Computed properties of Cs2Cd2SbBi (P4mm)

This crystal was modelled from Cs2Cd2AsBi (P4mm) by replacing As by Sb.

Structure relaxed by r2SCAN in the program VASP. Relaxed separately: the hybrid HSE06 (VASP), PBEsol (VASP) and the machine-learned potential PET-OMAD-S.

Computing times, on virtual CPUs of a shared Intel Xeon server
Method | k-points | One run
r2SCAN (VASP) | 7×7×4 | not given
r2SCAN (GPAW) | 7×7×4 | 1.8 min on 8 CPUs
PBEsol (VASP) | 7×7×4 | not given
revTPSS (VASP) | 7×7×4 | not given
TM (VASP) | 7×7×4 | not given
HSE12 (VASP) | 6×6×4 | not given
HSE06 (VASP) | 6×6×4 | not given
PET-OMAD-S | n/a | under 1 s on 1 CPU
One run is the wall time to compute the 6-atom cell from scratch, at fixed geometry with those k-points, plus any analysis of its bands, orbitals and charges, which differs between methods. HSE12 (VASP) takes its exact exchange from every second k-point along each axis. HSE06 (VASP) takes its exact exchange from every second k-point along each axis.

HSE06 tends to make a metal's bands too wide and its moments too large, so a GGA is often nearer to measurement. The density of states is a broadened average over interpolated bands, and can be 20% or more from the value at the Fermi level itself.

The crystal is tetragonal (P4mm). Its primitive cell in POSCAR format:
Cs2Cd2SbBi
1.0
5.0377 0 0
0 5.0377 0
0 0 9.0344
Sb Cd Cs Bi
1 2 2 1
Direct
0.5 0.5 0.8498
0.5 0 0.6681
0 0.5 0.6681
0 0 0.0066
0.5 0.5 0.3201
0 0 0.4768

At 0 K, PBEsol finds no imaginary vibration at the zone centre.

Property | r2SCAN | HSE06 | PBEsol | PET-OMAD-S
Formation energy (eV/atom) | −0.483 | −0.437 | −0.376 | −0.385
Volume per atom (Å³) | 38.21 | 38.11 | 36.41 | 36.32
Bulk modulus (GPa) | n/a | n/a | n/a | 17
Density of states at E_F (states/eV per atom) | 0.08 | 0.05 | 0.11 | n/a
Highest phonon at Γ (cm⁻¹) | n/a | n/a | 130 | 129

It has no band gap in r2SCAN, and the states at the Fermi level are mainly Bi p and Sb p. It has none in HSE12 or HSE06 either.